MgCd2Hg2S5 (R3m)

This crystal was derived from MgCd2Hg2Te5 (R3m; itself made from CdTe by substitution) by replacing Te by S.

How was it computed?
HSE06: hybrid DFT (VASP), gave the structure
r2SCAN: meta-GGA DFT (VASP), relaxed for itself

Computing times, on virtual CPUs of a shared Intel Xeon server
Method | k-points | One run
HSE06 (VASP) | 4×4×4 | 16 min on 16 CPUs
r2SCAN (VASP) | 7×7×7 | 6.3 min on 2 CPUs
mBJ (VASP) | 7×7×7 | 9.3 min on 1 CPU
One run is the wall time to compute the 10-atom cell from scratch, at fixed geometry with those k-points, plus any analysis of its bands, orbitals and charges, which differs between methods. Semilocal runs correct the energies, forces and stresses of HSE06 (VASP) for a coarse k-mesh, and a single run's time leaves them out.

Spin-orbit coupling is left out of the properties listed below, though the crystal holds Hg. The formation energy's elemental references include the S8 molecule. The HSE06 k-mesh is coarse, which can put its gap about 0.05 eV off.

Where are the atoms?
The crystal is trigonal (R3m). Its primitive cell in JSON:
{"lattice_angstrom": [[-4.1491, 0.0, 0.0], [2.0745, -3.5932, 0.0], [2.0745, 1.1977, 16.8768]], "species": ["Mg", "Cd", "Cd", "S", "S", "S", "S", "S", "Hg", "Hg"], "fractional": [[0.6009, 0.8004, 0.4013], [0.1993, 0.5997, 0.799], [0.8035, 0.4017, 0.2052], [0.8996, 0.9498, 0.8494], [0.0984, 0.5492, 0.6475], [0.2947, 0.1474, 0.4421], [0.5042, 0.7521, 0.2563], [0.7027, 0.3513, 0.054], [0.0008, 0.0004, 0.0012], [0.396, 0.198, 0.5939]]}

What does the calculation predict?
Property | Method and value
Band gap (eV) | HSE06 gives 1.42, r2SCAN gives 0.82
Formation energy (eV/atom) | HSE06 gives −0.688, r2SCAN gives −0.721
Volume per atom (Å³) | HSE06 gives 25.16, r2SCAN gives 25.14

In HSE06 the gap is direct; the valence edge is mainly S p; the conduction edge is mainly Hg s and S s. PBEsol in the program VASP disagrees on the band gap, giving 0.41 eV.

What is known of its stability?
At 0 K, the machine-learned potential PET-OMat-S+D3(BJ) finds no imaginary vibration in a supercell of 40 atoms.